Relaxed structures: In4TeSeS2

In In4TeSeS2, every In atom was replaced by Al or Ga. Each began in the structure of In4TeSeS2, and the atoms and the lattice relaxed within its symmetry.

Al4TeSeS2 (P3m1), relaxed in PBE+D3(BJ) (VASP):
{"group": "P3m1", "cell": {"a": 3.722, "c": 16.206}, "sites": [["Al", "1a", 0, 0, 0.66], ["Al", "1a", 0, 0, 0.8178], ["Al", "1c", "2/3", "1/3", 0.1718], ["Al", "1c", "2/3", "1/3", 0.33], ["S", "1a", 0, 0, 0.1111], ["S", "1c", "2/3", "1/3", 0.5993], ["Se", "1a", 0, 0, 0.4025], ["Te", "1c", "2/3", "1/3", 0.9075]]}

Ga4TeSeS2 (P3m1), relaxed in PBE+D3(BJ) (VASP) (doubtful):
{"group": "P3m1", "cell": {"a": 3.764, "c": 15.838}, "sites": [["Ga", "1a", 0, 0, 0.6629], ["Ga", "1a", 0, 0, 0.8167], ["Ga", "1c", "2/3", "1/3", 0.1739], ["Ga", "1c", "2/3", "1/3", 0.3285], ["S", "1a", 0, 0, 0.1099], ["S", "1c", "2/3", "1/3", 0.5988], ["Se", "1a", 0, 0, 0.4027], ["Te", "1c", "2/3", "1/3", 0.9065]]}
